Relaxed structures: CaAu2GeS2Se2

In CaAu2GeS2Se2, one Ge atom in 4 was replaced by Si or Ga. All runs used one cell of 32 atoms, in which the atoms and the lattice relaxed.

CaAu2GeS2Se2 (C2), relaxed in r2SCAN+D3(BJ) (our DFT code):
{"group": "C2", "cell": {"a": 10.712, "b": 7.031, "c": 6.418, "beta": 125.73}, "sites": [["Au", "2b", 0, 0.2867, 0.5], ["Au", "2b", 0, 0.7182, 0.5], ["Ca", "2a", 0, 0.0006, 0], ["Ge", "2a", 0, 0.5134, 0], ["S", "4c", 0.1479, 0.7016, 0.3444], ["Se", "4c", 0.166, 0.3128, 0.9657]]}

CaAu2GeS2Se2 (C2), relaxed in rVV10 (our DFT code):
{"group": "C2", "cell": {"a": 10.911, "b": 7.078, "c": 6.515, "beta": 125.83}, "sites": [["Au", "2b", 0, 0.2785, 0.5], ["Au", "2b", 0, 0.7255, 0.5], ["Ca", "2a", 0, 0.0008, 0], ["Ge", "2a", 0, 0.5134, 0], ["S", "4c", 0.1487, 0.706, 0.3458], ["Se", "4c", 0.168, 0.3088, 0.9683]]}

CaAu2GeS2Se2 (C2), relaxed in vdW-DF2 (VASP):
{"group": "C2", "cell": {"a": 11.503, "b": 7.225, "c": 6.645, "beta": 124.61}, "sites": [["Au", "2b", 0, 0.2744, 0.5], ["Au", "2b", 0, 0.7298, 0.5], ["Ca", "2a", 0, 0.0009, 0], ["Ge", "2a", 0, 0.5131, 0], ["S", "4c", 0.1387, 0.7092, 0.3349], ["Se", "4c", 0.1589, 0.3056, 0.9611]]}

CaAu2GeS2Se2 (C2), relaxed in r2SCAN+D3(BJ)-ATM (our DFT code):
{"group": "C2", "cell": {"a": 10.763, "b": 7.05, "c": 6.424, "beta": 125.58}, "sites": [["Au", "2b", 0, 0.2869, 0.5], ["Au", "2b", 0, 0.7182, 0.5], ["Ca", "2a", 0, 0.0005, 0], ["Ge", "2a", 0, 0.5134, 0], ["S", "4c", 0.1466, 0.7017, 0.3431], ["Se", "4c", 0.1648, 0.3127, 0.9646]]}

CaAu2GeS2Se2 (C2), relaxed in HSE06+D3(BJ) (our DFT code):
{"group": "C2", "cell": {"a": 10.481, "b": 6.951, "c": 6.396, "beta": 126.49}, "sites": [["Au", "2b", 0, 0.2825, 0.5], ["Au", "2b", 0, 0.721, 0.5], ["Ca", "2a", 0, 0.0006, 0], ["Ge", "2a", 0, 0.514, 0], ["S", "4c", 0.1528, 0.7017, 0.3487], ["Se", "4c", 0.1704, 0.3131, 0.9702]]}

Si substituting for Ge in CaAu2GeS2Se2 (C2), 1 in 4, relaxed in r2SCAN+D3(BJ) (our DFT code):
32
Lattice="3.6601 7.0135 -5.2438 3.6601 -7.0135 -5.2438 -10.7021 0 0.1329" pbc="T T T"
S 2.297 1.336 -8.696
S -3.049 -2.088 -8.566
Au 0.158 -1.498 -7.813
Au 0.146 1.515 -7.829
Au -5.207 -1.96 -7.732
Au -5.201 2.005 -7.719
S 3.336 -2.089 -7.035
S -2.003 1.423 -6.966
Se 0.208 -1.323 -5.386
Se 0.161 5.759 -5.359
Se -5.138 -4.814 -5.322
Se -5.134 2.198 -5.295
Ca 3.66 -7.002 -5.244
Si -1.691 -6.918 -5.177
Ca -1.691 -3.524 -5.177
Ge 3.66 -3.407 -5.244
Ca 3.66 0.006 -5.244
Ge -1.691 0.095 -5.177
Ca -1.691 3.529 -5.177
Ge 3.66 3.606 -5.244
Se 1.752 2.198 -5.06
Se 1.756 -4.814 -5.032
Se -3.59 -1.323 -4.969
Se -3.543 5.759 -4.996
S -1.379 1.423 -3.388
S -6.718 -2.089 -3.32
Au 1.825 -1.96 -2.622
Au 1.819 2.005 -2.636
Au -3.54 -1.498 -2.542
Au -3.528 1.515 -2.525
S -0.333 -2.088 -1.789
S -5.679 1.336 -1.659

Si substituting for Ge in CaAu2GeS2Se2 (C2), 1 in 4, relaxed in rVV10 (our DFT code):
32
Lattice="3.7241 7.0607 -5.3155 3.7241 -7.0607 -5.3155 -10.8998 0 0.1274" pbc="T T T"
S 2.335 1.36 -8.821
S -3.107 -2.069 -8.683
Au 0.155 -1.56 -7.923
Au 0.144 1.567 -7.942
Au -5.307 -1.922 -7.845
Au -5.299 1.963 -7.828
S 3.391 -2.071 -7.139
S -2.047 1.464 -7.073
Se -5.225 -4.873 -5.392
Se 0.219 -1.363 -5.448
Se -5.22 2.186 -5.356
Se 0.162 5.782 -5.421
Si -1.726 -6.964 -5.252
Ca 3.724 -7.047 -5.315
Ca -1.726 -3.55 -5.252
Ge 3.724 -3.429 -5.315
Ca 3.724 0.008 -5.315
Ge -1.726 0.094 -5.252
Ca -1.726 3.555 -5.252
Ge 3.724 3.632 -5.315
Se 1.773 -4.873 -5.111
Se -3.67 -1.363 -5.056
Se 1.769 2.186 -5.148
Se -3.614 5.782 -5.083
S -6.843 -2.071 -3.365
S -1.404 1.464 -3.431
Au 1.855 -1.922 -2.659
Au 1.847 1.963 -2.676
Au -3.607 -1.56 -2.58
Au -3.595 1.567 -2.562
S -0.344 -2.069 -1.82
S -5.787 1.36 -1.682

Si substituting for Ge in CaAu2GeS2Se2 (C2), 1 in 4, relaxed in vdW-DF2 (VASP):
32
Lattice="3.8023 7.2033 -5.4174 3.8023 -7.2033 -5.4174 -11.4866 0 -0.1201" pbc="T T T"
S -3.549 -2.088 -9.122
S 2.187 1.396 -9.146
Au -5.776 -1.928 -8.245
Au -0.016 -1.619 -8.201
Au -0.032 1.624 -8.22
Au -5.772 1.974 -8.231
S 3.48 -2.087 -7.253
S -2.249 1.516 -7.31
Se -5.708 -4.995 -5.74
Se 0.028 -1.419 -5.676
Se -5.703 2.209 -5.71
Se -0.038 5.889 -5.645
Si -1.941 -7.104 -5.477
Ca -1.941 -3.627 -5.477
Ge -1.941 0.092 -5.477
Ca -1.941 3.632 -5.477
Ca 3.802 -7.188 -5.417
Ge 3.802 -3.499 -5.417
Ca 3.802 0.012 -5.417
Ge 3.802 3.704 -5.417
Se -3.911 -1.419 -5.279
Se -3.845 5.889 -5.31
Se 1.826 -4.995 -5.215
Se 1.821 2.209 -5.245
S -7.363 -2.087 -3.702
S -1.633 1.516 -3.645
Au -3.866 -1.619 -2.753
Au 1.894 -1.928 -2.71
Au -3.85 1.624 -2.735
Au 1.89 1.974 -2.724
S -0.334 -2.088 -1.833
S -6.069 1.396 -1.809

Si substituting for Ge in CaAu2GeS2Se2 (C2), 1 in 4, relaxed in r2SCAN+D3(BJ)-ATM (our DFT code):
32
Lattice="3.6629 7.033 -5.2484 3.6629 -7.033 -5.2484 -10.7527 0 0.1033" pbc="T T T"
S 2.275 1.34 -8.721
S -3.097 -2.093 -8.606
Au 0.125 1.515 -7.851
Au -5.253 -1.969 -7.769
Au 0.137 -1.497 -7.835
Au -5.248 2.016 -7.756
S 3.341 -2.094 -7.038
S -2.023 1.427 -6.984
Se -5.186 -4.828 -5.357
Se 0.185 -1.328 -5.406
Se 0.138 5.775 -5.379
Se -5.182 2.204 -5.331
Ca 3.663 -7.022 -5.248
Si -1.714 -6.938 -5.197
Ca -1.714 -3.535 -5.197
Ge 3.663 -3.417 -5.248
Ca 3.663 0.006 -5.248
Ge -1.714 0.094 -5.197
Ca -1.714 3.539 -5.197
Ge 3.663 3.615 -5.248
Se 1.755 2.204 -5.063
Se 1.759 -4.828 -5.036
Se -3.612 -1.328 -4.988
Se -3.565 5.775 -5.015
S -6.768 -2.094 -3.356
S -1.404 1.427 -3.409
Au 1.826 -1.969 -2.625
Au -3.564 -1.497 -2.559
Au 1.821 2.016 -2.637
Au -3.552 1.515 -2.542
S -0.33 -2.093 -1.787
S -5.702 1.34 -1.673

Si substituting for Ge in CaAu2GeS2Se2 (C2), 1 in 4, relaxed in HSE06+D3(BJ) (our DFT code):
32
Lattice="3.6456 6.934 -5.2262 3.6456 -6.934 -5.2262 -10.4631 0 0.2697" pbc="T T T"
S 2.395 1.322 -8.596
S -2.834 -2.064 -8.4
Au 0.255 -1.508 -7.72
Au 0.246 1.515 -7.736
Au -4.99 -1.921 -7.571
Au -4.982 1.956 -7.555
S 3.316 -2.066 -7.012
S -1.902 1.407 -6.876
Se 0.302 -1.305 -5.3
Se 0.257 5.696 -5.272
Ca 3.646 -6.922 -5.226
Se -4.924 -4.757 -5.169
Ge 3.646 -3.365 -5.226
Ca 3.646 0.005 -5.226
Ge 3.646 3.569 -5.226
Si -1.586 -6.837 -5.091
Ca -1.586 -3.483 -5.091
Ge -1.586 0.098 -5.091
Se -4.921 2.175 -5.139
Ca -1.586 3.489 -5.091
Se 1.752 -4.757 -5.014
Se 1.749 2.175 -5.044
Se -3.474 -1.305 -4.883
Se -3.429 5.696 -4.91
S -1.269 1.407 -3.307
S -6.487 -2.066 -3.171
Au 1.818 -1.921 -2.612
Au 1.81 1.956 -2.628
Au -3.427 -1.508 -2.463
Au -3.418 1.515 -2.447
S -0.338 -2.064 -1.783
S -5.567 1.322 -1.586

Ga substituting for Ge in CaAu2GeS2Se2 (C2), 1 in 4, relaxed in r2SCAN+D3(BJ) (our DFT code):
32
Lattice="3.7547 7.0956 -5.3944 3.7547 -7.0956 -5.3944 -10.3484 0 0.5812" pbc="T T T"
S 2.633 1.444 -8.651
S -2.58 -2.147 -8.399
Au 5.599 -2.094 -8.121
Au 5.566 2.094 -8.128
Au 0.432 -1.422 -7.795
Au 0.478 1.483 -7.772
S 3.462 -2.14 -7.196
S -1.692 1.437 -6.898
Ge 3.755 -3.453 -5.394
Ca 3.755 -0.002 -5.394
Ge 3.755 3.636 -5.394
Se 0.512 5.79 -5.367
Ca 3.755 7.063 -5.394
Se 0.462 -1.313 -5.345
Se 1.863 -4.87 -5.175
Ga -1.42 -6.981 -5.104
Ca -1.42 -3.595 -5.104
Ge -1.42 0.117 -5.104
Se -4.71 2.216 -5.102
Se 1.871 2.216 -5.106
Ca -1.42 3.611 -5.104
Se -4.702 -4.87 -5.032
Se -3.301 -1.313 -4.862
Se -3.351 5.79 -4.84
S -1.147 1.437 -3.31
S -6.301 -2.14 -3.012
Au -3.271 -1.422 -2.412
Au -3.317 1.483 -2.436
Au -8.438 -2.094 -2.087
Au -8.405 2.094 -2.08
S -0.259 -2.147 -1.809
S -5.472 1.444 -1.557

Ga substituting for Ge in CaAu2GeS2Se2 (C2), 1 in 4, relaxed in rVV10 (our DFT code):
32
Lattice="3.8165 7.1181 -5.467 3.8165 -7.1181 -5.467 -10.613 0 0.5234" pbc="T T T"
S 2.633 1.484 -8.797
S -2.71 -2.119 -8.57
Au 5.696 -2.052 -8.224
Au 5.674 2.044 -8.234
Au 0.396 -1.479 -7.932
Au 0.438 1.539 -7.912
S 3.513 -2.114 -7.302
S -1.773 1.48 -7.031
Ge 3.816 -3.468 -5.467
Ca 3.816 -0.006 -5.467
Ge 3.816 3.644 -5.467
Se 0.486 5.781 -5.458
Ca 3.816 7.087 -5.467
Se 0.44 -1.348 -5.433
Se 1.876 -4.922 -5.258
Ga -1.49 -7.002 -5.205
Se -4.856 -4.922 -5.153
Ca -1.49 -3.601 -5.205
Ge -1.49 0.119 -5.205
Se -4.865 2.186 -5.218
Se 1.885 2.186 -5.193
Ca -1.49 3.626 -5.205
Se -3.42 -1.348 -4.977
Se -3.466 5.781 -4.953
S -1.207 1.48 -3.379
S -6.493 -2.114 -3.109
Au -3.376 -1.479 -2.478
Au -3.419 1.539 -2.498
Au -8.676 -2.052 -2.187
Au -8.654 2.044 -2.177
S -0.27 -2.119 -1.841
S -5.613 1.484 -1.614

Ga substituting for Ge in CaAu2GeS2Se2 (C2), 1 in 4, relaxed in vdW-DF2 (VASP):
32
Lattice="3.8939 7.2246 -5.5548 3.8939 -7.2246 -5.5548 -11.2344 0 0.249" pbc="T T T"
S 2.465 1.544 -9.1
S -3.189 -2.126 -9.01
Au 5.813 -2.039 -8.353
Au 5.801 2.029 -8.36
Au 0.203 -1.529 -8.208
Au 0.247 1.611 -8.185
S 3.6 -2.128 -7.402
S -1.994 1.533 -7.269
Se 0.238 -1.387 -5.659
Se 0.283 5.836 -5.676
Ge 3.894 -3.533 -5.555
Ca 3.894 -0.016 -5.555
Se -5.38 2.181 -5.574
Ge 3.894 3.687 -5.555
Ca 3.894 7.195 -5.555
Se -5.369 -5.028 -5.519
Ga -1.723 -7.11 -5.43
Ca -1.723 -3.643 -5.43
Ge -1.723 0.121 -5.43
Ca -1.723 3.683 -5.43
Se 1.922 -5.028 -5.342
Se 1.933 2.181 -5.287
Se -3.684 -1.387 -5.201
Se -3.729 5.836 -5.184
S -1.452 1.533 -3.592
S -7.047 -2.128 -3.458
Au -3.65 -1.529 -2.652
Au -3.694 1.611 -2.675
Au -9.259 -2.039 -2.507
Au -9.247 2.029 -2.5
S -0.257 -2.126 -1.851
S -5.911 1.544 -1.761

Ga substituting for Ge in CaAu2GeS2Se2 (C2), 1 in 4, relaxed in r2SCAN+D3(BJ)-ATM (our DFT code):
32
Lattice="3.7564 7.1124 -5.3972 3.7564 -7.1124 -5.3972 -10.3953 0 0.5523" pbc="T T T"
S 2.611 1.449 -8.672
S -2.626 -2.152 -8.435
Au 5.602 -2.102 -8.125
Au 5.57 2.103 -8.132
Au 0.411 -1.419 -7.815
Au 0.458 1.485 -7.791
S 3.466 -2.146 -7.198
S -1.711 1.442 -6.914
Ge 3.756 -3.463 -5.397
Se 0.44 -1.316 -5.364
Ca 3.756 -0.003 -5.397
Ge 3.756 3.643 -5.397
Se 0.49 5.802 -5.384
Ca 3.756 7.078 -5.397
Se 1.864 -4.883 -5.177
Ga -1.441 -6.997 -5.121
Se -4.747 -4.883 -5.065
Ca -1.441 -3.604 -5.121
Ge -1.441 0.117 -5.121
Se -4.756 2.22 -5.134
Se 1.873 2.22 -5.108
Ca -1.441 3.619 -5.121
Se -3.323 -1.316 -4.878
Se -3.373 5.802 -4.858
S -1.172 1.442 -3.328
S -6.348 -2.146 -3.044
Au -3.34 1.485 -2.451
Au -3.294 -1.419 -2.427
Au -8.484 -2.102 -2.117
Au -8.453 2.103 -2.11
S -0.257 -2.152 -1.807
S -5.494 1.449 -1.57
